Relaxed structures: VRh6Al

In VRh6Al, one Rh atom in 24 (site 2 of 2) was replaced by Ni, Cu or Au. All runs used one cell of 32 atoms, in which the atoms and the lattice relaxed.

VRh6Al (P4/mmm), relaxed in HSE06:
{"group": "P4/mmm", "cell": {"a": 5.334, "c": 3.748}, "sites": [["Al", "1c", 0.5, 0.5, 0], ["Rh", "2f", 0, 0.5, 0], ["Rh", "4k", 0.2466, 0.2466, 0.5], ["V", "1a", 0, 0, 0]]}

Ni substituting for Rh (site 2 of 2) in VRh6Al (P4/mmm), 1 in 24, relaxed in r2SCAN:
{"group": "Imm2", "cell": {"a": 7.516, "b": 15.081, "c": 7.587}, "sites": [["Al", "4d", 0, 0.1239, 0.5001], ["Al", "4d", 0, 0.3755, 0.4991], ["Ni", "2b", 0, 0.5, 0.2486], ["Rh", "2a", 0, 0, 0.2479], ["Rh", "2a", 0, 0, 0.753], ["Rh", "2b", 0, 0.5, 0.7528], ["Rh", "4c", 0.2417, 0.5, 0.0031], ["Rh", "4c", 0.2497, 0, 0.9988], ["Rh", "4d", 0, 0.2478, 0.7543], ["Rh", "4d", 0, 0.2491, 0.2458], ["Rh", "8e", 0.2445, 0.3764, 0.2496], ["Rh", "8e", 0.2487, 0.2498, 0.9997], ["Rh", "8e", 0.2487, 0.3747, 0.75], ["V", "4d", 0, 0.125, 0.0006], ["V", "4d", 0, 0.374, 0.9986]]}

Ni substituting for Rh (site 2 of 2) in VRh6Al (P4/mmm), 1 in 24, relaxed in PBEsol:
{"group": "Imm2", "cell": {"a": 7.49, "b": 15.007, "c": 7.551}, "sites": [["Al", "4d", 0, 0.124, 0.4999], ["Al", "4d", 0, 0.3756, 0.5011], ["Ni", "2b", 0, 0.5, 0.7522], ["Rh", "2a", 0, 0, 0.2468], ["Rh", "2a", 0, 0, 0.7524], ["Rh", "2b", 0, 0.5, 0.2469], ["Rh", "4c", 0.2421, 0.5, 0.9969], ["Rh", "4c", 0.2492, 0, 0.0011], ["Rh", "4d", 0, 0.2482, 0.2456], ["Rh", "4d", 0, 0.2493, 0.7542], ["Rh", "8e", 0.2453, 0.3763, 0.7503], ["Rh", "8e", 0.2483, 0.2498, 0.0002], ["Rh", "8e", 0.249, 0.3748, 0.25], ["V", "4d", 0, 0.1249, 0.9996], ["V", "4d", 0, 0.374, 0.0014]]}

Ni substituting for Rh (site 2 of 2) in VRh6Al (P4/mmm), 1 in 24, relaxed in HSE06:
{"group": "Imm2", "cell": {"a": 7.479, "b": 15.001, "c": 7.552}, "sites": [["Al", "4d", 0, 0.1239, 0.5001], ["Al", "4d", 0, 0.3755, 0.4993], ["Ni", "2b", 0, 0.5, 0.2497], ["Rh", "2a", 0, 0, 0.248], ["Rh", "2a", 0, 0, 0.7533], ["Rh", "2b", 0, 0.5, 0.7527], ["Rh", "4c", 0.2406, 0.5, 0.0031], ["Rh", "4c", 0.2484, 0, 0.9993], ["Rh", "4d", 0, 0.2477, 0.7546], ["Rh", "4d", 0, 0.2488, 0.2453], ["Rh", "8e", 0.2445, 0.3763, 0.2495], ["Rh", "8e", 0.2481, 0.2497, 0.9996], ["Rh", "8e", 0.2484, 0.3746, 0.7501], ["V", "4d", 0, 0.1248, 0.0006], ["V", "4d", 0, 0.3734, 0.9973]]}

Cu substituting for Rh (site 2 of 2) in VRh6Al (P4/mmm), 1 in 24, relaxed in r2SCAN:
{"group": "Imm2", "cell": {"a": 7.494, "b": 15.122, "c": 7.611}, "sites": [["Al", "4d", 0, 0.124, 0.5006], ["Al", "4d", 0, 0.3746, 0.4986], ["Cu", "2b", 0, 0.5, 0.7484], ["Rh", "2a", 0, 0, 0.2468], ["Rh", "2a", 0, 0, 0.7515], ["Rh", "2b", 0, 0.5, 0.2468], ["Rh", "4c", 0.243, 0.5, 0.9973], ["Rh", "4c", 0.2479, 0, 0.9995], ["Rh", "4d", 0, 0.2475, 0.2447], ["Rh", "4d", 0, 0.2493, 0.7551], ["Rh", "8e", 0.2457, 0.3763, 0.7504], ["Rh", "8e", 0.2488, 0.3744, 0.2498], ["Rh", "8e", 0.2493, 0.2498, 0.0004], ["V", "4d", 0, 0.1247, 0.9999], ["V", "4d", 0, 0.3722, 0.0064]]}

Cu substituting for Rh (site 2 of 2) in VRh6Al (P4/mmm), 1 in 24, relaxed in PBEsol:
{"group": "Imm2", "cell": {"a": 7.475, "b": 15.037, "c": 7.573}, "sites": [["Al", "4d", 0, 0.1241, 0.4995], ["Al", "4d", 0, 0.3748, 0.501], ["Cu", "2b", 0, 0.5, 0.2508], ["Rh", "2a", 0, 0, 0.2483], ["Rh", "2a", 0, 0, 0.7535], ["Rh", "2b", 0, 0.5, 0.7535], ["Rh", "4c", 0.2432, 0.5, 0.0027], ["Rh", "4c", 0.2475, 0, 0.0004], ["Rh", "4d", 0, 0.2479, 0.7553], ["Rh", "4d", 0, 0.2496, 0.245], ["Rh", "8e", 0.2465, 0.3761, 0.2496], ["Rh", "8e", 0.2487, 0.2498, 0.9997], ["Rh", "8e", 0.249, 0.3745, 0.7502], ["V", "4d", 0, 0.1246, 0.0001], ["V", "4d", 0, 0.3723, 0.9939]]}

Cu substituting for Rh (site 2 of 2) in VRh6Al (P4/mmm), 1 in 24, relaxed in HSE06:
{"group": "Imm2", "cell": {"a": 7.459, "b": 15.039, "c": 7.582}, "sites": [["Al", "4d", 0, 0.124, 0.4994], ["Al", "4d", 0, 0.3741, 0.5021], ["Cu", "2b", 0, 0.5, 0.2523], ["Rh", "2a", 0, 0, 0.2485], ["Rh", "2a", 0, 0, 0.7537], ["Rh", "2b", 0, 0.5, 0.7534], ["Rh", "4c", 0.2428, 0.5, 0.0025], ["Rh", "4c", 0.2463, 0, 0.0011], ["Rh", "4d", 0, 0.2472, 0.7556], ["Rh", "4d", 0, 0.249, 0.2445], ["Rh", "8e", 0.2461, 0.3761, 0.2497], ["Rh", "8e", 0.2482, 0.3743, 0.7505], ["Rh", "8e", 0.2486, 0.2499, 0.9996], ["V", "4d", 0, 0.1241, 0.9996], ["V", "4d", 0, 0.3719, 0.9915]]}

Au substituting for Rh (site 2 of 2) in VRh6Al (P4/mmm), 1 in 24, relaxed in r2SCAN:
{"group": "Imm2", "cell": {"a": 7.572, "b": 15.14, "c": 7.615}, "sites": [["Al", "4d", 0, 0.125, 0.4983], ["Al", "4d", 0, 0.3728, 0.5051], ["Au", "2b", 0, 0.5, 0.2516], ["Rh", "2a", 0, 0, 0.2483], ["Rh", "2a", 0, 0, 0.7533], ["Rh", "2b", 0, 0.5, 0.7535], ["Rh", "4c", 0.2427, 0, 0.0029], ["Rh", "4c", 0.2498, 0.5, 0.9991], ["Rh", "4d", 0, 0.2497, 0.7548], ["Rh", "4d", 0, 0.2506, 0.2458], ["Rh", "8e", 0.246, 0.1258, 0.7502], ["Rh", "8e", 0.2474, 0.2503, 0.9999], ["Rh", "8e", 0.2499, 0.1253, 0.2508], ["V", "4d", 0, 0.1245, 0.9993], ["V", "4d", 0, 0.371, 0.9895]]}

Au substituting for Rh (site 2 of 2) in VRh6Al (P4/mmm), 1 in 24, relaxed in PBEsol:
{"group": "Imm2", "cell": {"a": 7.543, "b": 15.06, "c": 7.58}, "sites": [["Al", "4d", 0, 0.1251, 0.4985], ["Al", "4d", 0, 0.373, 0.5047], ["Au", "2b", 0, 0.5, 0.251], ["Rh", "2a", 0, 0, 0.2479], ["Rh", "2a", 0, 0, 0.7536], ["Rh", "2b", 0, 0.5, 0.7538], ["Rh", "4c", 0.2429, 0, 0.0027], ["Rh", "4c", 0.2496, 0.5, 0.9991], ["Rh", "4d", 0, 0.2497, 0.7549], ["Rh", "4d", 0, 0.2506, 0.2457], ["Rh", "8e", 0.2462, 0.1258, 0.7501], ["Rh", "8e", 0.2471, 0.2502, 0.9999], ["Rh", "8e", 0.2499, 0.1253, 0.2507], ["V", "4d", 0, 0.1245, 0.9995], ["V", "4d", 0, 0.3712, 0.9903]]}

Au substituting for Rh (site 2 of 2) in VRh6Al (P4/mmm), 1 in 24, relaxed in HSE06:
{"group": "Imm2", "cell": {"a": 7.533, "b": 15.055, "c": 7.584}, "sites": [["Al", "4d", 0, 0.1249, 0.5017], ["Al", "4d", 0, 0.3724, 0.4944], ["Au", "2b", 0, 0.5, 0.7483], ["Rh", "2a", 0, 0, 0.246], ["Rh", "2a", 0, 0, 0.7522], ["Rh", "2b", 0, 0.5, 0.2459], ["Rh", "4c", 0.2423, 0, 0.9971], ["Rh", "4c", 0.2493, 0.5, 0.0006], ["Rh", "4d", 0, 0.2496, 0.2448], ["Rh", "4d", 0, 0.2504, 0.7547], ["Rh", "8e", 0.2458, 0.1257, 0.2493], ["Rh", "8e", 0.2468, 0.2503, 0], ["Rh", "8e", 0.2495, 0.3746, 0.2488], ["V", "4d", 0, 0.124, 0.0016], ["V", "4d", 0, 0.3706, 0.0125]]}
